Relaxed structures: SnPbSi2Ge4

In SnPbSi2Ge4, every Sn atom was replaced by Zr, Nb or Ta. Each began in the structure of SnPbSi2Ge4, and the atoms and the lattice relaxed within its symmetry.

SnPbSi2Ge4 (Pm), relaxed in PBE (GPAW):
{"group": "Pm", "cell": {"a": 7.343, "b": 4.183, "c": 13.903, "beta": 99.65}, "sites": [["Ge", "1a", 0.0328, 0, 0.1734], ["Ge", "1a", 0.284, 0, 0.9407], ["Ge", "1a", 0.5844, 0, 0.6989], ["Ge", "1a", 0.8323, 0, 0.4331], ["Ge", "1b", 0.0385, 0.5, 0.6764], ["Ge", "1b", 0.2956, 0.5, 0.4479], ["Ge", "1b", 0.5931, 0.5, 0.2017], ["Ge", "1b", 0.8316, 0.5, 0.9285], ["Pb", "1b", 0.2458, 0.5, 0.2488], ["Pb", "1b", 0.5077, 0.5, 0.0025], ["Si", "1a", 0.7625, 0, 0.2537], ["Si", "1a", 0.9881, 0, 0.9951], ["Si", "1b", 0.758, 0.5, 0.7505], ["Si", "1b", 0.994, 0.5, 0.4983], ["Sn", "1a", 0.2424, 0, 0.7468], ["Sn", "1a", 0.5093, 0, 0.5037]]}
